Relaxed structures: Tl2PdCuF6

One point defect at a time was put into Tl2PdCuF6: F vacancy; F interstitial. The perfect cell has 30 atoms. Its lattice was held, and the atoms relaxed.

Tl2PdCuF6 (I4/mmm), relaxed in PBEsol (GPAW):
{"group": "I4/mmm", "cell": {"a": 5.89, "c": 8.33}, "sites": [["Cu", "2a", 0, 0, 0], ["F", "4e", 0, 0, 0.2403], ["F", "8h", 0.2461, 0.2461, 0], ["Pd", "2b", 0, 0, 0.5], ["Tl", "4d", 0, 0.5, 0.25]]}

A neutral F vacancy in Tl2PdCuF6 (I4/mmm), 30-atom cell, relaxed in PBEsol (GPAW):
29
Lattice="0 4.165 -4.165 0 4.165 4.165 12.4951 4.165 0" pbc="T T T"
F 0.086 4.165 -2.194
F 4.068 4.165 -2.105
Tl 2.082 6.248 -2.083
Tl 6.233 6.248 -2.083
Tl 10.44 6.248 -2.083
F 8.355 8.33 -2.071
Cu 0.002 0 0
F 0.086 1.971 0
F 4.068 2.06 0
Pd 0.03 4.165 0
F 2.167 4.165 0
Cu 4.141 4.165 0
F 6.128 4.165 0
Pd 8.305 4.165 0
F 10.41 4.165 0
F 4.068 6.27 0
F 8.355 6.259 0
F 0.086 6.359 0
Pd 3.998 8.33 0
F 6.457 8.33 0
Cu 8.377 8.33 0
F 10.35 8.33 0
F 8.355 10.401 0
F 4.068 4.165 2.105
Tl 2.082 6.248 2.083
Tl 6.233 6.248 2.083
Tl 10.44 6.248 2.083
F 8.355 8.33 2.071
F 0.086 4.165 2.194

A neutral F interstitial in Tl2PdCuF6 (I4/mmm), 30-atom cell, relaxed in PBEsol (GPAW):
31
Lattice="0 4.165 -4.165 0 4.165 4.165 12.4951 4.165 0" pbc="T T T"
Tl 1.992 6.104 -2.163
F 4.343 4.349 -2.066
Tl 10.433 6.221 -2.08
Tl 6.359 6.392 -2.13
F 12.388 8.216 -2.051
F 8.402 8.388 -2.035
F 4.13 2.241 0
F 1.73 3.544 0
F 10.503 4.069 0
F 6.284 4.156 0
Pd 8.41 4.22 0
Cu 4.364 4.441 0
F 2.857 5.548 0
F 12.281 5.96 0
F 8.37 6.33 0
F 4.919 6.634 0
Cu 0.039 8.2 0
Pd 12.359 8.177 0
F 2.103 8.294 0
Cu 8.366 8.408 0
Pd 4.313 8.537 0
F 10.367 8.464 0
F 6.43 8.671 0
F 12.465 10.418 0
F 8.46 10.47 0
F 8.402 8.388 2.035
F 4.343 4.349 2.066
Tl 10.433 6.221 2.08
Tl 6.359 6.392 2.13
F 12.388 8.216 2.051
Tl 1.992 6.104 2.163
